Computed properties of SrGa2O4 (P21)

SrGa2O4 was modelled from SrAl2O4 (P21) by replacing Al by Ga.

How was it computed?
The DFT code relaxed the cell in r2SCAN, with the DFT code's soft PAW datasets, plane waves to 500 eV, Gaussian smearing of 0.02 eV. A copy was also relaxed with the hybrid HSE06 and PBEsol.

Computing times, on virtual CPUs of a shared AMD EPYC server
Method | k-points | One run
r2SCAN | 4×3×3 | 84 s on 2 CPUs
PBEsol | 4×3×3 | 1.9 min on 1 CPU
r2SCAN+D3(BJ) | 4×3×3 | 83 s on 1 CPU
DSH | 2×1×2 | 1.7 min on 1 CPU
HSE06 | 3×2×2 | 1.7 min on 2 CPUs
One run is the wall time to compute the 28-atom cell from scratch, at fixed geometry with those k-points, plus any analysis of its bands, orbitals and charges, which differs between methods. One run of DSH leaves out the run for its permittivity. Semilocal runs correct the energies, forces and stresses of HSE06 for a coarse k-mesh, and a single run's time leaves them out.

The HSE06 k-mesh is coarse, which can put its gap about 0.05 eV off.

Where are the atoms?
The crystal is monoclinic, P21 (No. 4), with a = 5.317 Å, b = 8.984 Å, c = 8.495 Å, β = 93.8°. Its sites are O 2a (0.937, 0.204, 0.148), 2a (0.116, 0.340, 0.790), 2a (0.089, 0.013, 0.730), 2a (0.096, 0.761, 0.520), 2a (0.342, 0.005, 0.347), 2a (0.369, 0.090, 0.010), 2a (0.395, 0.668, 0.270), 2a (0.429, 0.329, 0.264); Ga 2a (0.193, 0.821, 0.324), 2a (0.776, 0.325, 0.284), 2a (0.269, 0.152, 0.203), 2a (0.294, 0.164, 0.809); Sr 2a (0.197, 0.497, 0.036), 2a (0.246, 0.489, 0.490).

What does the calculation predict?
Band gap (eV): r2SCAN gives 3.72, HSE06 gives 4.81, PBEsol gives 3.05
Formation energy (eV/atom): r2SCAN gives −2.454, HSE06 gives −2.321, PBEsol gives −2.285
Volume per atom (Å³): r2SCAN gives 14.46, HSE06 gives 14.65, PBEsol gives 14.34
Mean static permittivity: r2SCAN gives 9.5, PBEsol gives 10.1
Bulk modulus (GPa): HSE06 gives 68, PBEsol gives 68

In r2SCAN the gap is direct; the valence edge is mainly O p. The hybrid DSH in a DFT program disagrees on the band gap, giving 6.70 eV.

What is known of its stability?
At 0 K, r2SCAN finds no imaginary vibration at the zone centre.